Relaxed structures: HfSiO4

Biaxial strain was applied to HfSiO4 in the (110) plane. Positive strain is tensile. The atoms and the rest of the lattice relaxed, so that the only stress is the imposed one.

HfSiO4 (I41/a), relaxed in OFR2 (VASP):
{"group": "I4_1/a", "origin": 2, "cell": {"a": 4.711, "c": 10.384}, "sites": [["Hf", "4b", 0, 0.25, 0.625], ["O", "16f", 0.16, 0.488, 0.7964], ["Si", "4a", 0, 0.25, 0.125]]}

HfSiO4 (I41/a), -2.4% biaxial strain in the (110) plane, relaxed in r2SCAN (our DFT code):
{"group": "C2/c", "cell": {"a": 6.515, "b": 10.21, "c": 4.682, "beta": 133.44}, "sites": [["Hf", "4e", 0, 0.3741, 0.75], ["O", "8f", 0.1549, 0.2042, 0.1445], ["O", "8f", 0.241, 0.4538, 0.3321], ["Si", "4e", 0, 0.1209, 0.25]]}

HfSiO4 (I41/a), -2.4% biaxial strain in the (110) plane, relaxed in PBEsol (our DFT code):
{"group": "C2/c", "cell": {"a": 6.515, "b": 10.162, "c": 4.681, "beta": 133.35}, "sites": [["Hf", "4e", 0, 0.3737, 0.75], ["O", "8f", 0.1561, 0.2049, 0.1455], ["O", "8f", 0.2405, 0.4548, 0.3285], ["Si", "4e", 0, 0.12, 0.25]]}

HfSiO4 (I41/a), -2.4% biaxial strain in the (110) plane, relaxed in OFR2 (VASP):
{"group": "C2/c", "cell": {"a": 6.502, "b": 10.135, "c": 4.675, "beta": 133.4}, "sites": [["Hf", "4e", 0, 0.3739, 0.75], ["O", "8f", 0.1567, 0.2052, 0.1449], ["O", "8f", 0.2393, 0.4549, 0.3271], ["Si", "4e", 0, 0.1203, 0.25]]}

HfSiO4 (I41/a), -1.2% biaxial strain in the (110) plane, relaxed in r2SCAN (our DFT code):
{"group": "C2/c", "cell": {"a": 6.595, "b": 10.335, "c": 4.701, "beta": 134.25}, "sites": [["Hf", "4e", 0, 0.3747, 0.75], ["O", "8f", 0.1564, 0.2033, 0.1459], ["O", "8f", 0.2403, 0.4532, 0.3322], ["Si", "4e", 0, 0.1231, 0.25]]}

HfSiO4 (I41/a), -1.2% biaxial strain in the (110) plane, relaxed in PBEsol (our DFT code):
{"group": "C2/c", "cell": {"a": 6.595, "b": 10.287, "c": 4.7, "beta": 134.21}, "sites": [["Hf", "4e", 0, 0.3745, 0.75], ["O", "8f", 0.1578, 0.2042, 0.1469], ["O", "8f", 0.2397, 0.4541, 0.3293], ["Si", "4e", 0, 0.1227, 0.25]]}

HfSiO4 (I41/a), -1.2% biaxial strain in the (110) plane, relaxed in OFR2 (VASP):
{"group": "C2/c", "cell": {"a": 6.582, "b": 10.26, "c": 4.693, "beta": 134.24}, "sites": [["Hf", "4e", 0, 0.3746, 0.75], ["O", "8f", 0.1585, 0.2044, 0.1464], ["O", "8f", 0.2386, 0.4542, 0.3278], ["Si", "4e", 0, 0.1229, 0.25]]}

HfSiO4 (I41/a), +1.2% biaxial strain in the (110) plane, relaxed in r2SCAN (our DFT code):
{"group": "C2/c", "cell": {"a": 6.621, "b": 10.586, "c": 4.72, "beta": 134.31}, "sites": [["Hf", "4e", 0, 0.1251, 0.75], ["O", "8f", 0.1578, 0.2982, 0.1473], ["O", "8f", 0.2402, 0.0483, 0.3313], ["Si", "4e", 0, 0.3766, 0.25]]}

HfSiO4 (I41/a), +1.2% biaxial strain in the (110) plane, relaxed in PBEsol (our DFT code):
{"group": "C2/c", "cell": {"a": 6.617, "b": 10.537, "c": 4.716, "beta": 134.26}, "sites": [["Hf", "4e", 0, 0.1253, 0.75], ["O", "8f", 0.159, 0.2973, 0.1478], ["O", "8f", 0.2395, 0.0473, 0.3286], ["Si", "4e", 0, 0.377, 0.25]]}

HfSiO4 (I41/a), +1.2% biaxial strain in the (110) plane, relaxed in OFR2 (VASP):
{"group": "C2/c", "cell": {"a": 6.605, "b": 10.509, "c": 4.709, "beta": 134.28}, "sites": [["Hf", "4e", 0, 0.1252, 0.75], ["O", "8f", 0.1597, 0.2971, 0.1474], ["O", "8f", 0.2383, 0.0471, 0.3269], ["Si", "4e", 0, 0.3769, 0.25]]}

HfSiO4 (I41/a), +2.4% biaxial strain in the (110) plane, relaxed in r2SCAN (our DFT code):
{"group": "C2/c", "cell": {"a": 6.571, "b": 10.712, "c": 4.724, "beta": 133.66}, "sites": [["Hf", "4e", 0, 0.1249, 0.75], ["O", "8f", 0.1584, 0.2991, 0.1477], ["O", "8f", 0.2407, 0.049, 0.3308], ["Si", "4e", 0, 0.3781, 0.25]]}

HfSiO4 (I41/a), +2.4% biaxial strain in the (110) plane, relaxed in PBEsol (our DFT code):
{"group": "C2/c", "cell": {"a": 6.563, "b": 10.662, "c": 4.717, "beta": 133.57}, "sites": [["Hf", "4e", 0, 0.1253, 0.75], ["O", "8f", 0.159, 0.2981, 0.1477], ["O", "8f", 0.2399, 0.0479, 0.3278], ["Si", "4e", 0, 0.3787, 0.25]]}

HfSiO4 (I41/a), +2.4% biaxial strain in the (110) plane, relaxed in OFR2 (VASP):
{"group": "C2/c", "cell": {"a": 6.553, "b": 10.634, "c": 4.712, "beta": 133.62}, "sites": [["Hf", "4e", 0, 0.1252, 0.75], ["O", "8f", 0.1598, 0.2978, 0.1474], ["O", "8f", 0.2388, 0.0478, 0.3262], ["Si", "4e", 0, 0.3785, 0.25]]}

HfSiO4 (I41/a), +2.4% biaxial strain in the (110) plane, other dimensions held, relaxed in r2SCAN (our DFT code):
{"group": "C2/c", "cell": {"a": 6.675, "b": 10.712, "c": 4.777, "beta": 134.32}, "sites": [["Hf", "4e", 0, 0.1247, 0.75], ["O", "8f", 0.1587, 0.2996, 0.1483], ["O", "8f", 0.2402, 0.0494, 0.3314], ["Si", "4e", 0, 0.3767, 0.25]]}

HfSiO4 (I41/a), +2.4% biaxial strain in the (110) plane, other dimensions held, relaxed in PBEsol (our DFT code):
{"group": "C2/c", "cell": {"a": 6.675, "b": 10.662, "c": 4.777, "beta": 134.32}, "sites": [["Hf", "4e", 0, 0.1249, 0.75], ["O", "8f", 0.1597, 0.2987, 0.1485], ["O", "8f", 0.2394, 0.0484, 0.3287], ["Si", "4e", 0, 0.377, 0.25]]}

HfSiO4 (I41/a), +2.4% biaxial strain in the (110) plane, other dimensions held, relaxed in OFR2 (VASP):
{"group": "C2/c", "cell": {"a": 6.662, "b": 10.634, "c": 4.768, "beta": 134.32}, "sites": [["Hf", "4e", 0, 0.1249, 0.75], ["O", "8f", 0.1604, 0.2985, 0.1481], ["O", "8f", 0.2382, 0.0483, 0.3269], ["Si", "4e", 0, 0.3769, 0.25]]}
